Computed properties of ZnCd4S4Te (I-4m2)

ZnCd4S4Te was built from Zn5S4Te (I-4m2; itself made from Zn5S4Se by substitution) by replacing 80% of the Zn by Cd in an ordered pattern.

How was it computed?
PBEsol: plane-wave DFT, gave the structure
PET-OMat-S: machine-learned potential, relaxed for itself

Computing times, on virtual CPUs of a shared Intel Xeon (Granite Rapids) server
Method | k-points | One run
PBEsol | 8×8×8 | 4.8 min on 1 CPU
PET-OMat-S | n/a | under 1 s on 1 CPU
One run is the wall time to compute the 10-atom cell from scratch, at fixed geometry with those k-points, plus any analysis of its bands, orbitals and charges, which differs between methods.

Spin-orbit coupling is left out of the properties listed below, though the crystal holds Te. The formation energy's elemental references include the S8 molecule.

Where are the atoms?
data_ZnCd4S4Te
_symmetry_space_group_name_H-M 'I-4m2'
_symmetry_Int_Tables_number 119
_cell_length_a 4.143
_cell_length_b 4.143
_cell_length_c 29.331
_cell_angle_alpha 90
_cell_angle_beta 90
_cell_angle_gamma 90
loop_
_atom_site_label
_atom_site_fract_x
_atom_site_fract_y
_atom_site_fract_z
S1 0 0.5 0.1384
S2 0.5 0 0.0398
Cd1 0 0 0.312
Cd2 0 0 0.0891
Zn1 0 0 0.5
Te1 0.5 0 0.25

Zn has 4 S at 2.38 Å.

What is known of its stability?
At 0 K, PET-OMat-S finds no imaginary vibration at the zone centre. Its PBEsol energy of mixing from Zn5S4Te and Cd5S4Te in the I-4m2 structure is +9 meV/atom.

What does the calculation predict?
Property | PBEsol | PET-OMat-S
Band gap (eV) | 0.37 | n/a
Formation energy (eV/atom) | −0.589 | −0.605
Volume per atom (Å³) | 25.17 | 26.67
Bulk modulus (GPa) | n/a | 51
Harmonic-mean electron mass (m_e) | 0.089 | n/a
Harmonic-mean hole mass (m_e) | 0.52 | n/a

In PBEsol the gap is indirect; the valence edge is mainly Te p; the conduction edge is mainly Cd s and S s.